Relaxed structures: SiGe

In SiGe, one Si atom in 12 (next to 3 Ge and 1 Si) was replaced by B, Al or P. All runs used one cell of 24 atoms, in which the atoms and the lattice relaxed.

B substituting for Si (next to 3 Ge and 1 Si) in SiGe (P3m1), 1 in 12, relaxed in PBE:
{"group": "P3m1", "cell": {"a": 7.817, "c": 9.618}, "sites": [["B", "1a", 0, 0, 0.1748], ["Ge", "1b", "1/3", "2/3", 0.09], ["Ge", "1b", "1/3", "2/3", 0.8318], ["Ge", "1c", "2/3", "1/3", 0.7499], ["Ge", "3d", 0.1643, 0.3287, 0.7382], ["Ge", "3d", 0.3021, 0.1511, 0.1005], ["Ge", "3d", 0.3296, 0.1648, 0.8435], ["Si", "1a", 0, 0, 0.3887], ["Si", "1c", "2/3", "1/3", 0.497], ["Si", "3d", 0.0008, 0.5004, 0.4156], ["Si", "3d", 0.1632, 0.3264, 0.4875], ["Si", "3d", 0.5021, 0.0043, 0.1707]]}

Al substituting for Si (next to 3 Ge and 1 Si) in SiGe (P3m1), 1 in 12, relaxed in PBE:
{"group": "P3m1", "cell": {"a": 7.939, "c": 9.761}, "sites": [["Al", "1a", 0, 0, 0.1755], ["Ge", "1b", "1/3", "2/3", 0.0924], ["Ge", "1b", "1/3", "2/3", 0.8392], ["Ge", "1c", "2/3", "1/3", 0.737], ["Ge", "3d", 0.168, 0.336, 0.7445], ["Ge", "3d", 0.3362, 0.1681, 0.8337], ["Ge", "3d", 0.3363, 0.1681, 0.0865], ["Si", "1a", 0, 0, 0.425], ["Si", "1c", "2/3", "1/3", 0.4897], ["Si", "3d", 0.0005, 0.5003, 0.4151], ["Si", "3d", 0.1669, 0.3339, 0.496], ["Si", "3d", 0.5015, 0.0029, 0.1712]]}

P substituting for Si (next to 3 Ge and 1 Si) in SiGe (P3m1), 1 in 12, spin-polarized, relaxed in PBE:
{"group": "P3m1", "cell": {"a": 7.953, "c": 9.621}, "sites": [["Ge", "1b", "1/3", "2/3", 0.0876], ["Ge", "1b", "1/3", "2/3", 0.8291], ["Ge", "1c", "2/3", "1/3", 0.7479], ["Ge", "3d", 0.1658, 0.3315, 0.7423], ["Ge", "3d", 0.3315, 0.1658, 0.8341], ["Ge", "3d", 0.338, 0.169, 0.0923], ["P", "1a", 0, 0, 0.1723], ["Si", "1a", 0, 0, 0.4132], ["Si", "1c", "2/3", "1/3", 0.4943], ["Si", "3d", 0.0037, 0.5019, 0.1745], ["Si", "3d", 0.1661, 0.3322, 0.4899], ["Si", "3d", 0.5003, 0.0006, 0.4188]]}
